Trigonal In3GaTe2Se2 from first principles

The starting structure is that of InSe (P-6m2), with 1/4 of the In replaced by Ga and 1/2 of the Se replaced by Te in one ordered arrangement.

Structure relaxed by PBE+D3(BJ) in the program VASP. Also run on that structure: the hybrid HSE06@PBE (GPAW) and rSCAN (GPAW).

Computing times, on virtual CPUs of a shared server
Method | k-points | One run
PBE+D3(BJ) (VASP) | 8×8×2 | not given
rSCAN (GPAW) | 8×8×2 | 4.3 min on 2 CPUs
HSE06@PBE (GPAW) | 4×4×1 | 54 s on 2 CPUs
One run is the wall time to compute the 8-atom cell from scratch, at fixed geometry with those k-points, plus any analysis of its bands, orbitals and charges, which differs between methods.

Spin-orbit coupling is left out of the properties listed below, though the crystal holds Te. A review of the runs doubts the band gap from HSE06@PBE (GPAW), as a single step from semilocal orbitals may not be sound here.

The crystal is trigonal (P3m1). Its primitive cell in fractional coordinates:
a, b, c = 4.121, 4.121, 16.718 Å; α, β, γ = 90°, 90°, 120°
Ga 0 0 0.4166
Se 0.3333 0.6667 0.3555
Se 0.3333 0.6667 0.6482
In 0 0 0.5743
In 0.3333 0.6667 0.0843
In 0.3333 0.6667 0.9184
Te 0.6667 0.3333 0.1745
Te 0.6667 0.3333 0.8281

Property | Method and value
Band gap (eV) | HSE06@PBE gives 0.00, rSCAN gives 0.13
Formation energy (eV/atom) | PBE+D3(BJ) gives −0.344
Volume per atom (Å³) | PBE+D3(BJ) gives 30.74